Relaxed structures: AuGaTe2

Hydrostatic pressure was applied to AuGaTe2. The atoms and the lattice relaxed at each pressure.

AuGaTe2 (started in R-3m), at 1 GPa, relaxed in PBE (VASP):
{"group": "C2/m", "cell": {"a": 7.146, "b": 4.14, "c": 7.052, "beta": 109.66}, "sites": [["Au", "2d", 0, 0.5, 0.5], ["Ga", "2a", 0, 0, 0], ["Te", "4i", 0.2484, 0, 0.7476]]}

AuGaTe2 (started in R-3m), at 2 GPa, relaxed in PBE (VASP):
{"group": "C2/m", "cell": {"a": 7.111, "b": 4.121, "c": 7.017, "beta": 109.68}, "sites": [["Au", "2d", 0, 0.5, 0.5], ["Ga", "2a", 0, 0, 0], ["Te", "4i", 0.2487, 0, 0.7484]]}

AuGaTe2 (started in R-3m), at 4 GPa, relaxed in PBE (VASP):
{"group": "C2/m", "cell": {"a": 7.049, "b": 4.086, "c": 6.955, "beta": 109.69}, "sites": [["Au", "2d", 0, 0.5, 0.5], ["Ga", "2a", 0, 0, 0], ["Te", "4i", 0.2493, 0, 0.7496]]}
